Relaxed structures: Sc4InAlN6

In Sc4InAlN6, one N atom in 24 (site 1 of 6) was replaced by C or Sb. All runs used one cell of 48 atoms, in which the atoms and the lattice relaxed.

Sc4InAlN6 (Pmm2), relaxed in HSE06:
{"group": "Pmm2", "cell": {"a": 3.146, "b": 4.481, "c": 9.397}, "sites": [["Al", "1a", 0, 0, 0.663], ["In", "1d", 0.5, 0.5, 0.8306], ["N", "1b", 0, 0.5, 0.0068], ["N", "1b", 0, 0.5, 0.3361], ["N", "1b", 0, 0.5, 0.6621], ["N", "1c", 0.5, 0, 0.1651], ["N", "1c", 0.5, 0, 0.5102], ["N", "1c", 0.5, 0, 0.8161], ["Sc", "1a", 0, 0, 0.3382], ["Sc", "1a", 0, 0, 0.9964], ["Sc", "1d", 0.5, 0.5, 0.169], ["Sc", "1d", 0.5, 0.5, 0.5064]]}

Sc4InAlN6 (Pmm2), relaxed in r2SCAN+D3(BJ):
{"group": "Pmm2", "cell": {"a": 3.141, "b": 4.474, "c": 9.386}, "sites": [["Al", "1b", 0, 0.5, 0.6629], ["In", "1c", 0.5, 0, 0.831], ["N", "1a", 0, 0, 0.0071], ["N", "1a", 0, 0, 0.3361], ["N", "1a", 0, 0, 0.6621], ["N", "1d", 0.5, 0.5, 0.165], ["N", "1d", 0.5, 0.5, 0.5104], ["N", "1d", 0.5, 0.5, 0.8153], ["Sc", "1b", 0, 0.5, 0.3384], ["Sc", "1b", 0, 0.5, 0.9964], ["Sc", "1c", 0.5, 0, 0.1692], ["Sc", "1c", 0.5, 0, 0.5062]]}

Sc4InAlN6 (Pmm2), relaxed in CAM-B3LYP:
{"group": "Pmm2", "cell": {"a": 3.147, "b": 4.487, "c": 9.404}, "sites": [["Al", "1a", 0, 0, 0.6632], ["In", "1d", 0.5, 0.5, 0.8303], ["N", "1b", 0, 0.5, 0.0062], ["N", "1b", 0, 0.5, 0.3359], ["N", "1b", 0, 0.5, 0.6622], ["N", "1c", 0.5, 0, 0.1652], ["N", "1c", 0.5, 0, 0.5108], ["N", "1c", 0.5, 0, 0.8161], ["Sc", "1a", 0, 0, 0.3383], ["Sc", "1a", 0, 0, 0.9964], ["Sc", "1d", 0.5, 0.5, 0.1688], ["Sc", "1d", 0.5, 0.5, 0.5066]]}

C substituting for N (site 1 of 6) in Sc4InAlN6 (Pmm2), 1 in 24, spin-polarized, relaxed in HSE06:
48
Lattice="-6.3174 -4.5023 0.0015 6.3174 -4.5023 0.0015 0 -4.5054 9.3771" pbc="T T T"
Sc 0.003 -9.007 0.03
Sc -3.157 -4.503 0.027
Sc 0.003 -4.502 0.03
Sc 3.163 -4.503 0.027
In -1.621 -6.771 1.572
In 1.627 -6.771 1.572
In -1.562 -2.258 1.584
In 1.567 -2.258 1.584
N -4.706 -4.507 1.687
N -1.574 -4.487 1.71
N 1.58 -4.487 1.71
N 4.712 -4.507 1.687
C 0.003 -6.778 3.121
Al 0.003 -4.614 3.146
Al 0.003 -9.012 3.153
N -3.182 -6.65 3.165
N 3.188 -6.65 3.165
Al -3.152 -4.608 3.152
Al 3.158 -4.608 3.152
N 0.003 -2.119 3.163
N -1.603 -9 4.606
N 1.609 -9 4.606
Sc -4.75 -6.759 4.62
Sc -1.626 -6.777 4.633
Sc 1.632 -6.777 4.633
Sc 4.756 -6.759 4.62
N -1.577 -4.498 4.582
N 1.582 -4.498 4.582
N 0.003 -11.256 6.224
Sc -3.157 -9.009 6.201
Sc 0.003 -9.004 6.195
Sc 3.163 -9.009 6.201
N -3.16 -6.76 6.224
N 0.003 -6.755 6.192
N 3.166 -6.76 6.224
Sc 0.003 -4.516 6.185
Sc -1.575 -11.26 7.784
Sc 1.581 -11.26 7.784
N -4.739 -9.009 7.821
N -1.573 -9.007 7.822
N 1.578 -9.007 7.822
N 4.745 -9.009 7.821
Sc -1.579 -6.757 7.789
Sc 1.585 -6.757 7.789
N 0.003 -11.258 9.321
N -3.155 -6.756 9.3
N 0.003 -6.756 9.298
N 3.161 -6.756 9.3

C substituting for N (site 1 of 6) in Sc4InAlN6 (Pmm2), 1 in 24, spin-polarized, relaxed in PBEsol:
48
Lattice="-6.2955 -4.4828 0.0017 6.2955 -4.4828 0.0017 0 -4.4864 9.3749" pbc="T T T"
Sc 0.003 -8.966 0.019
Sc -3.146 -4.483 0.027
Sc 0.003 -4.485 0.018
Sc 3.152 -4.483 0.027
In -1.58 -6.738 1.572
In 1.586 -6.738 1.572
In -1.562 -2.247 1.576
In 1.567 -2.247 1.576
N -4.691 -4.495 1.693
N -1.572 -4.464 1.714
N 1.578 -4.464 1.714
N 4.696 -4.495 1.693
C 0.003 -6.746 3.13
Al 0.003 -8.957 3.163
N -3.161 -6.646 3.167
N 3.167 -6.646 3.167
Al -3.14 -4.56 3.156
Al 0.003 -4.593 3.157
Al 3.146 -4.56 3.156
N 0.003 -2.124 3.168
N -1.596 -8.968 4.617
N 1.601 -8.968 4.617
Sc -4.731 -6.731 4.622
Sc -1.591 -6.745 4.639
Sc 1.597 -6.745 4.639
Sc 4.737 -6.731 4.622
N -1.575 -4.477 4.597
N 1.581 -4.477 4.597
N 0.003 -11.21 6.21
Sc -3.146 -8.972 6.199
Sc 0.003 -8.97 6.198
Sc 3.152 -8.972 6.199
N -3.144 -6.729 6.221
N 0.003 -6.728 6.215
N 3.149 -6.729 6.221
Sc 0.003 -4.493 6.191
Sc -1.568 -11.212 7.779
Sc 1.574 -11.212 7.779
N -4.722 -8.971 7.82
N -1.568 -8.967 7.819
N 1.574 -8.967 7.819
N 4.727 -8.971 7.82
Sc -1.575 -6.729 7.782
Sc 1.581 -6.729 7.782
N 0.003 -11.209 9.256
N -3.151 -6.728 9.284
N 0.003 -6.727 9.282
N 3.157 -6.728 9.284

C substituting for N (site 1 of 6) in Sc4InAlN6 (Pmm2), 1 in 24, spin-polarized, relaxed in r2SCAN:
48
Lattice="-6.3294 -4.5174 0.002 6.3294 -4.5174 0.002 0 -4.5216 9.4017" pbc="T T T"
Sc 0.003 -9.037 0.027
Sc -3.164 -4.518 0.027
Sc 0.003 -4.517 0.027
Sc 3.169 -4.518 0.027
In -1.618 -6.796 1.576
In 1.624 -6.796 1.576
In -1.564 -2.266 1.588
In 1.57 -2.266 1.588
N -4.712 -4.521 1.695
N -1.575 -4.502 1.724
N 1.58 -4.502 1.724
N 4.717 -4.521 1.695
C 0.003 -6.805 3.132
Al 0.003 -9.04 3.164
N -3.188 -6.662 3.173
N 3.194 -6.662 3.173
Al 0.003 -4.652 3.156
Al -3.157 -4.631 3.161
Al 3.162 -4.631 3.161
N 0.003 -2.1 3.172
N -1.609 -9.029 4.62
N 1.615 -9.029 4.62
Sc -4.76 -6.784 4.632
Sc -1.625 -6.805 4.647
Sc 1.63 -6.805 4.647
Sc 4.766 -6.784 4.632
N -1.578 -4.514 4.592
N 1.584 -4.514 4.592
N 0.003 -11.294 6.239
Sc -3.164 -9.041 6.216
Sc 0.003 -9.037 6.212
Sc 3.169 -9.041 6.216
N -3.166 -6.783 6.241
N 0.003 -6.779 6.213
N 3.172 -6.783 6.241
Sc 0.003 -4.533 6.201
Sc -1.578 -11.298 7.804
Sc 1.583 -11.298 7.804
N -4.748 -9.04 7.842
N -1.576 -9.038 7.843
N 1.581 -9.038 7.843
N 4.754 -9.04 7.842
Sc -1.583 -6.781 7.808
Sc 1.589 -6.781 7.808
N 0.003 -11.296 9.336
N -3.161 -6.779 9.325
N 0.003 -6.779 9.322
N 3.167 -6.779 9.325

C substituting for N (site 1 of 6) in Sc4InAlN6 (Pmm2), 1 in 24, spin-polarized, relaxed in r2SCAN+D3(BJ):
48
Lattice="-6.307 -4.4945 0.0018 6.307 -4.4945 0.0018 0 -4.4982 9.3683" pbc="T T T"
Sc 0.003 -8.991 0.029
Sc -3.152 -4.495 0.028
Sc 0.003 -4.493 0.029
Sc 3.157 -4.495 0.028
In -1.61 -6.758 1.571
In 1.616 -6.758 1.571
In -1.561 -2.254 1.579
In 1.566 -2.254 1.579
N -4.7 -4.5 1.693
N -1.573 -4.479 1.715
N 1.579 -4.479 1.715
N 4.706 -4.5 1.693
C 0.003 -6.763 3.122
Al 0.003 -4.601 3.147
Al 0.003 -8.991 3.154
N -3.176 -6.641 3.161
N 3.182 -6.641 3.161
Al -3.148 -4.595 3.151
Al 3.154 -4.595 3.151
N 0.003 -2.126 3.16
N -1.599 -8.987 4.599
N 1.605 -8.987 4.599
Sc -4.741 -6.751 4.617
Sc -1.616 -6.765 4.628
Sc 1.622 -6.765 4.628
Sc 4.747 -6.751 4.617
N -1.576 -4.49 4.578
N 1.582 -4.49 4.578
N 0.003 -11.237 6.217
Sc -3.152 -8.994 6.193
Sc 0.003 -8.991 6.189
Sc 3.158 -8.994 6.193
N -3.155 -6.749 6.218
N 0.003 -6.744 6.19
N 3.16 -6.749 6.218
Sc 0.003 -4.508 6.181
Sc -1.572 -11.241 7.776
Sc 1.578 -11.241 7.776
N -4.731 -8.994 7.814
N -1.57 -8.992 7.814
N 1.576 -8.992 7.814
N 4.737 -8.994 7.814
Sc -1.577 -6.746 7.779
Sc 1.583 -6.746 7.779
N 0.003 -11.239 9.302
N -3.151 -6.745 9.291
N 0.003 -6.745 9.287
N 3.157 -6.745 9.291

C substituting for N (site 1 of 6) in Sc4InAlN6 (Pmm2), 1 in 24, spin-polarized, relaxed in CAM-B3LYP:
48
Lattice="-6.3168 -4.52 0.0014 6.3168 -4.52 0.0014 0 -4.523 9.3784" pbc="T T T"
Sc 0.003 -9.041 0.03
Sc -3.158 -4.521 0.027
Sc 0.003 -4.522 0.036
Sc 3.163 -4.521 0.027
In -1.63 -6.808 1.569
In 1.635 -6.808 1.569
In -1.557 -2.269 1.592
In 1.563 -2.269 1.592
N -4.696 -4.518 1.679
N -1.566 -4.504 1.714
N 1.572 -4.504 1.714
N 4.702 -4.518 1.679
C 0.003 -6.813 3.119
Al -3.145 -4.656 3.149
Al 0.003 -4.684 3.142
Al 3.151 -4.656 3.149
Al 0.003 -9.053 3.152
N -3.181 -6.648 3.164
N 3.187 -6.648 3.164
N 0.003 -2.06 3.163
N -1.611 -9.027 4.608
N 1.617 -9.027 4.608
Sc -4.755 -6.782 4.616
Sc -1.634 -6.814 4.638
Sc 1.64 -6.814 4.638
Sc 4.76 -6.782 4.616
N -1.568 -4.515 4.571
N 1.574 -4.515 4.571
N 0.003 -11.3 6.224
Sc -3.158 -9.045 6.201
Sc 0.003 -9.037 6.2
Sc 3.164 -9.045 6.201
N -3.161 -6.785 6.225
N 0.003 -6.783 6.193
N 3.167 -6.785 6.225
Sc 0.003 -4.536 6.181
Sc -1.575 -11.304 7.786
Sc 1.58 -11.304 7.786
N -4.738 -9.043 7.82
N -1.572 -9.042 7.822
N 1.578 -9.042 7.822
N 4.744 -9.043 7.82
Sc -1.578 -6.783 7.794
Sc 1.583 -6.783 7.794
N 0.003 -11.301 9.333
N -3.152 -6.781 9.306
N 0.003 -6.78 9.307
N 3.158 -6.781 9.306

Sb substituting for N (site 1 of 6) in Sc4InAlN6 (Pmm2), 1 in 24, relaxed in HSE06:
48
Lattice="-6.6309 -4.5028 0.034 6.5908 -4.4459 -0.0025 -0.0474 -4.5078 9.778" pbc="T T T"
In 1.716 -6.705 1.226
N -4.698 -4.51 1.495
N -1.506 -4.415 1.57
In -1.843 -2.31 1.599
In 1.464 -2.156 1.71
In -2.157 -6.576 1.779
N 1.406 -4.396 1.923
N 4.326 -4.632 2.024
Sb 0.027 -7.054 3.132
Al -0.312 -4.247 3.117
Al 2.764 -4.887 3.213
Al -3.935 -4.371 3.332
N -0.194 -2.184 3.303
Al -0.974 -9.318 3.394
N 3.182 -6.87 3.424
N -3.536 -6.283 3.415
Sc -4.98 -6.697 4.906
N -1.438 -4.491 4.92
N 1.823 -4.498 4.902
Sc 4.933 -6.832 5.017
Sc -1.876 -6.585 4.966
N -1.674 -9.075 5.092
N 1.745 -8.926 5.111
Sc 1.809 -6.757 5.168
Sc 0.131 -4.517 6.403
N 0.04 -11.224 6.491
Sc -3.22 -8.965 6.518
Sc 0.001 -8.94 6.476
N -3.274 -6.72 6.52
Sc 3.301 -8.947 6.619
N 3.375 -6.751 6.588
N 0.062 -6.709 6.59
Sc 1.667 -11.172 8.046
Sc -1.565 -11.227 8.186
N -4.901 -8.995 8.182
N -1.591 -8.958 8.185
N 1.743 -8.94 8.226
Sc -1.544 -6.706 8.157
Sc 1.699 -6.742 8.216
N 4.996 -8.944 8.25
N 0.09 -11.195 9.482
N -3.268 -6.72 9.613
N -3.257 -11.251 9.693
Sc -6.427 -8.962 9.667
Sc -3.239 -8.993 9.715
Sc 3.38 -8.923 9.739
N 0.023 -6.674 9.694
Sc -0.024 -8.979 9.768

Sb substituting for N (site 1 of 6) in Sc4InAlN6 (Pmm2), 1 in 24, relaxed in PBEsol:
48
Lattice="-6.5828 -4.4944 0.0441 6.5409 -4.4348 -0.0145 -0.0646 -4.4961 9.7259" pbc="T T T"
In 1.732 -6.676 1.217
N -4.668 -4.498 1.517
N -1.493 -4.416 1.591
In -1.788 -2.306 1.569
In -2.123 -6.589 1.743
In 1.481 -2.158 1.687
N 1.437 -4.389 1.889
N 4.357 -4.611 1.967
Sb 0.044 -7.006 3.125
Al -0.252 -4.248 3.137
Al 2.798 -4.85 3.212
Al -3.835 -4.364 3.34
N -0.169 -2.197 3.308
Al -0.905 -9.303 3.376
N 3.174 -6.828 3.409
N -3.499 -6.306 3.41
Sc -4.973 -6.686 4.891
Sc -1.88 -6.609 4.948
N -1.533 -4.48 4.949
N 1.731 -4.478 4.859
N -1.711 -9.04 5.042
Sc 4.862 -6.803 4.979
N 1.696 -8.907 5.069
Sc 1.767 -6.731 5.152
Sc -0.013 -8.925 6.45
Sc 0.08 -4.5 6.391
N 0.006 -11.188 6.457
Sc -3.235 -8.942 6.503
Sc 3.283 -8.929 6.549
N -3.283 -6.717 6.487
N 0.027 -6.697 6.538
N 3.319 -6.721 6.547
Sc 1.629 -11.144 7.999
Sc -1.584 -11.194 8.137
N -1.614 -8.939 8.138
Sc -1.566 -6.696 8.109
N -4.901 -8.971 8.154
N 1.687 -8.922 8.173
N 4.936 -8.92 8.184
Sc 1.659 -6.724 8.166
N 0.049 -11.166 9.437
N -3.255 -6.708 9.532
Sc -6.416 -8.938 9.646
N -0.004 -6.662 9.63
N 3.312 -6.728 9.577
Sc -3.236 -8.969 9.671
Sc -0.032 -8.96 9.712
Sc 3.331 -8.905 9.665

Sb substituting for N (site 1 of 6) in Sc4InAlN6 (Pmm2), 1 in 24, relaxed in r2SCAN:
48
Lattice="-6.6478 -4.515 0.0269 6.6076 -4.4579 0.0037 -0.0377 -4.519 9.7996" pbc="T T T"
In 1.718 -6.722 1.23
N -4.71 -4.522 1.496
N -1.509 -4.429 1.571
In -1.845 -2.314 1.594
In 1.474 -2.164 1.712
In -2.159 -6.601 1.776
N 1.407 -4.408 1.94
N 4.335 -4.641 2.039
Sb 0.026 -7.074 3.149
Al -0.317 -4.251 3.113
Al 2.77 -4.908 3.219
Al -3.947 -4.38 3.332
N -0.197 -2.187 3.306
Al -0.979 -9.346 3.4
N 3.186 -6.892 3.432
N -3.54 -6.288 3.42
Sc -4.982 -6.718 4.913
N -1.426 -4.501 4.928
N 1.844 -4.511 4.916
Sc 4.957 -6.85 5.039
Sc -1.873 -6.594 4.977
N -1.662 -9.103 5.106
N 1.76 -8.951 5.123
Sc 1.823 -6.776 5.184
Sc 0.144 -4.528 6.417
N 0.048 -11.256 6.507
Sc -3.219 -8.987 6.526
Sc 0.008 -8.965 6.489
N -3.276 -6.738 6.531
Sc 3.315 -8.97 6.637
N 3.391 -6.77 6.607
N 0.068 -6.726 6.606
Sc 1.68 -11.201 8.064
Sc -1.562 -11.257 8.203
N -4.907 -9.018 8.197
N -1.585 -8.982 8.202
N 1.757 -8.964 8.247
Sc 1.711 -6.759 8.235
Sc -1.54 -6.722 8.171
N 5.016 -8.967 8.273
N 0.094 -11.222 9.502
N -3.267 -6.738 9.627
N -3.263 -11.28 9.71
Sc -6.433 -8.987 9.68
Sc -3.239 -9.016 9.731
N 0.031 -6.691 9.714
Sc -0.018 -9.002 9.784
Sc 3.398 -8.947 9.76

Sb substituting for N (site 1 of 6) in Sc4InAlN6 (Pmm2), 1 in 24, relaxed in r2SCAN+D3(BJ):
48
Lattice="-6.6058 -4.5011 0.0315 6.5647 -4.4425 -0.0009 -0.0449 -4.5045 9.7395" pbc="T T T"
In 1.722 -6.694 1.236
N -4.682 -4.506 1.504
N -1.496 -4.418 1.583
In -1.805 -2.308 1.577
In 1.486 -2.161 1.696
In -2.124 -6.589 1.751
N 1.433 -4.399 1.904
N 4.348 -4.621 1.999
Sb 0.031 -7.039 3.135
Al -0.284 -4.252 3.123
Al 2.788 -4.874 3.204
Al -3.882 -4.372 3.32
N -0.175 -2.187 3.293
Al -0.937 -9.317 3.376
N 3.183 -6.854 3.403
N -3.509 -6.291 3.397
Sc -4.968 -6.697 4.881
Sc -1.874 -6.594 4.944
N -1.459 -4.485 4.904
N 1.795 -4.49 4.868
Sc 4.903 -6.821 4.994
N -1.681 -9.066 5.053
N 1.739 -8.923 5.077
Sc 1.794 -6.747 5.149
Sc 0.114 -4.51 6.389
N 0.028 -11.213 6.469
Sc -3.22 -8.956 6.495
Sc 0 -8.937 6.453
N -3.272 -6.722 6.495
Sc 3.292 -8.942 6.584
N 0.05 -6.706 6.56
N 3.353 -6.74 6.564
Sc 1.652 -11.166 8.017
N -1.592 -8.954 8.148
Sc -1.55 -6.704 8.121
Sc -1.57 -11.216 8.151
N -4.895 -8.988 8.153
N 1.72 -8.936 8.189
N 4.972 -8.936 8.211
Sc 1.682 -6.734 8.184
N 0.073 -11.187 9.459
Sc -6.416 -8.954 9.648
N -3.254 -6.718 9.566
N 3.343 -6.742 9.62
Sc -3.23 -8.985 9.68
Sc -0.02 -8.975 9.732
Sc 3.358 -8.92 9.703
N 0.015 -6.671 9.663

Sb substituting for N (site 1 of 6) in Sc4InAlN6 (Pmm2), 1 in 24, relaxed in CAM-B3LYP:
48
Lattice="-6.6795 -4.5048 0.0541 6.6437 -4.4547 -0.0225 -0.075 -4.513 9.8243" pbc="T T T"
In 1.661 -6.735 1.214
N -4.729 -4.528 1.491
N -1.522 -4.4 1.543
In -2.021 -2.341 1.722
In 1.385 -2.139 1.736
In -2.232 -6.537 1.832
N 1.332 -4.378 1.987
N 4.25 -4.661 2.08
Sb -0.027 -7.114 3.116
Al -0.364 -4.207 3.087
Al 2.7 -4.893 3.215
N -0.264 -2.159 3.291
Al -1.066 -9.33 3.416
N 3.15 -6.924 3.443
Al -4.054 -4.382 3.359
N -3.59 -6.249 3.454
N -1.344 -4.494 4.872
N 1.882 -4.519 4.936
Sc 4.996 -6.857 5.049
Sc -4.982 -6.684 4.97
Sc -1.859 -6.542 5.008
N -1.662 -9.103 5.143
N 1.756 -8.942 5.147
Sc 1.826 -6.788 5.173
Sc 0.193 -4.525 6.378
N 0.057 -11.25 6.511
Sc -3.219 -8.979 6.544
Sc -0.01 -8.949 6.5
N 3.413 -6.781 6.6
N -3.287 -6.706 6.555
N 0.056 -6.713 6.608
Sc 3.286 -8.959 6.69
Sc 1.683 -11.186 8.084
Sc -1.574 -11.25 8.243
N -4.925 -9.007 8.213
N -1.602 -8.959 8.229
Sc 1.724 -6.758 8.25
Sc -1.541 -6.705 8.209
N 5.02 -8.966 8.305
N 1.775 -8.949 8.261
N 0.101 -11.205 9.488
N -3.253 -11.264 9.746
Sc -6.455 -8.996 9.669
N -3.335 -6.725 9.704
N 0.063 -6.685 9.683
Sc -3.267 -9.004 9.758
Sc -0.052 -8.964 9.806
Sc 3.425 -8.935 9.787
